Relaxed structures: Ge7Si3

In Ge7Si3, one Si atom in 9 (site 2 of 3) was replaced by B, Ga or As. All runs used one cell of 30 atoms, in which the atoms and the lattice relaxed.

Ge7Si3 (Cm), relaxed in PBE (GPAW):
{"group": "Cm", "cell": {"a": 6.946, "b": 4.01, "c": 16.529, "beta": 98.05}, "sites": [["Ge", "2a", 0.0491, 0, 0.1472], ["Ge", "2a", 0.0992, 0.5, 0.7977], ["Ge", "2a", 0.3012, 0.5, 0.4037], ["Ge", "2a", 0.352, 0.5, 0.556], ["Ge", "2a", 0.3998, 0, 0.1994], ["Ge", "2a", 0.4505, 0, 0.3515], ["Ge", "2a", 0.4982, 0.5, 0.9947], ["Si", "2a", 0.1488, 0.5, 0.9464], ["Si", "2a", 0.2015, 0, 0.6045], ["Si", "2a", 0.2496, 0, 0.7489]]}

B substituting for Si (site 2 of 3) in Ge7Si3 (Cm), 1 in 9, relaxed in PBE (GPAW):
30
Lattice="-0.0002 -6.876 -0.0016 -5.9544 3.4378 0.0032 1.9913 -1.1497 -16.2305" pbc="T T T"
Ge 0.012 -4.581 -13.887
Ge -1.981 -1.158 -13.886
Ge -3.973 2.294 -13.873
Ge -3.964 -2.291 -12.981
Ge 0.002 -2.298 -12.982
Ge -1.976 1.141 -13.005
Ge -3.966 -2.284 -10.497
Ge -0.005 -2.299 -10.499
Ge -1.971 1.138 -10.516
Ge -1.993 -3.453 -9.617
Ge -3.961 0.014 -9.615
Ge 0.016 -0.009 -9.616
Ge -2.021 -3.463 -7.124
Ge -3.966 0.044 -7.122
Ge 0.041 -0.024 -7.125
Si 0.005 -4.586 -6.385
Si -1.981 -1.149 -6.384
Si -3.967 2.291 -6.137
B -3.967 2.291 -4.083
Si 0.001 -4.584 -4.034
Si -1.985 -1.147 -4.033
Ge -3.967 -2.522 -3.397
Ge 0.2 -2.179 -3.399
Ge -2.18 1.259 -3.396
Si -3.973 -2.313 -0.957
Si 0.017 -2.279 -0.959
Si -2.002 1.156 -0.958
Ge -1.975 -3.433 -0.152
Ge -3.97 -0.012 -0.15
Ge -0.011 0.006 -0.142

Ga substituting for Si (site 2 of 3) in Ge7Si3 (Cm), 1 in 9, relaxed in PBE (GPAW):
30
Lattice="-0.0005 -6.9584 -0.0015 -6.0254 3.4788 0.0029 2.0144 -1.163 -16.4168" pbc="T T T"
Ge -0.001 -4.645 -14.009
Ge -2.004 -1.156 -14.008
Ge -4.007 2.314 -14.016
Ge -4.012 -2.326 -13.147
Ge 0.008 -2.32 -13.149
Ge -2.006 1.158 -13.131
Ge -4.013 -2.33 -10.657
Ge 0.011 -2.318 -10.659
Ge -2.012 1.162 -10.644
Ge -1.994 -3.474 -9.784
Ge -4.015 -0.015 -9.783
Ge -0.003 0.002 -9.784
Ge -2.005 -3.48 -7.286
Ge -4.015 -0.003 -7.285
Ge 0.003 -0.001 -7.284
Si 0.002 -4.641 -6.473
Si -2.006 -1.161 -6.472
Si -4.012 2.316 -6.534
Si 0.001 -4.64 -4.087
Si -2.007 -1.16 -4.086
Ga -4.018 2.32 -4.102
Ge -4.015 -2.289 -3.319
Ge -0.026 -2.337 -3.32
Ge -1.979 1.142 -3.32
Si -4.017 -2.302 -0.887
Si -0.016 -2.329 -0.889
Si -1.997 1.153 -0.887
Ge -2.018 -3.483 -0.092
Ge -4.018 0.009 -0.091
Ge 0.009 -0.005 -0.101

As substituting for Si (site 2 of 3) in Ge7Si3 (Cm), 1 in 9, relaxed in PBE (GPAW):
30
Lattice="0.0022 -6.9929 0.0013 -6.0593 3.4983 -0.0026 2.0145 -1.1631 -16.3588" pbc="T T T"
Ge -0.002 -4.662 -13.939
Ge -2.02 -1.162 -13.94
Ge -4.04 2.332 -13.94
Ge -4.04 -2.327 -13.104
Ge -0.003 -2.33 -13.102
Ge -2.022 1.167 -13.1
Ge -4.042 -2.327 -10.609
Ge -0.003 -2.329 -10.608
Ge -2.023 1.168 -10.605
Ge -2.025 -3.494 -9.771
Ge -4.044 0.006 -9.772
Ge -0.001 0.001 -9.771
Ge -2.018 -3.491 -7.267
Ge -4.043 -0.002 -7.268
Ge -0.009 0.005 -7.268
Si -0.002 -4.66 -6.491
Si -2.023 -1.163 -6.493
Si -4.046 2.336 -6.519
Si 0 -4.663 -4.135
Si -2.019 -1.163 -4.136
As -4.041 2.333 -4.082
Ge -0.089 -2.381 -3.285
Ge -4.04 -2.227 -3.287
Ge -1.932 1.116 -3.283
Si -4.038 -2.331 -0.858
Si 0.002 -2.33 -0.856
Si -2.019 1.166 -0.856
Ge -2.018 -3.495 -0.085
Ge -4.039 0 -0.086
Ge -0.001 0 -0.083
